Relaxed structures: KSmO2

A uniaxial stress strained KSmO2 along [11-20]. Positive strain is tensile. The atoms and the rest of the lattice relaxed, so that the only stress is the imposed one.

KSmO2 (R-3m), +0.75% uniaxial strain along [11-20], spin-polarized, relaxed in PBEsol (VASP):
{"group": "C2/m", "cell": {"a": 6.104, "b": 3.559, "c": 6.455, "beta": 108.41}, "sites": [["K", "2a", 0, 0, 0], ["O", "4i", 0.2291, 0, 0.6879], ["Sm", "2d", 0, 0.5, 0.5]]}

KSmO2 (R-3m), +1.5% uniaxial strain along [11-20], spin-polarized, relaxed in PBEsol (VASP):
{"group": "C2/m", "cell": {"a": 6.089, "b": 3.585, "c": 6.446, "beta": 108.42}, "sites": [["K", "2a", 0, 0, 0], ["O", "4i", 0.2287, 0, 0.6877], ["Sm", "2d", 0, 0.5, 0.5]]}

KSmO2 (R-3m), +2.25% uniaxial strain along [11-20], spin-polarized, relaxed in PBEsol (VASP):
{"group": "C2/m", "cell": {"a": 6.075, "b": 3.612, "c": 6.437, "beta": 108.42}, "sites": [["K", "2a", 0, 0, 0], ["O", "4i", 0.2284, 0, 0.6874], ["Sm", "2d", 0, 0.5, 0.5]]}

KSmO2 (R-3m), +2.25% uniaxial strain along [11-20], other dimensions held, spin-polarized, relaxed in PBEsol (VASP):
{"group": "C2/m", "cell": {"a": 6.118, "b": 3.612, "c": 6.464, "beta": 108.39}, "sites": [["K", "2a", 0, 0, 0], ["O", "4i", 0.2282, 0, 0.6863], ["Sm", "2d", 0, 0.5, 0.5]]}
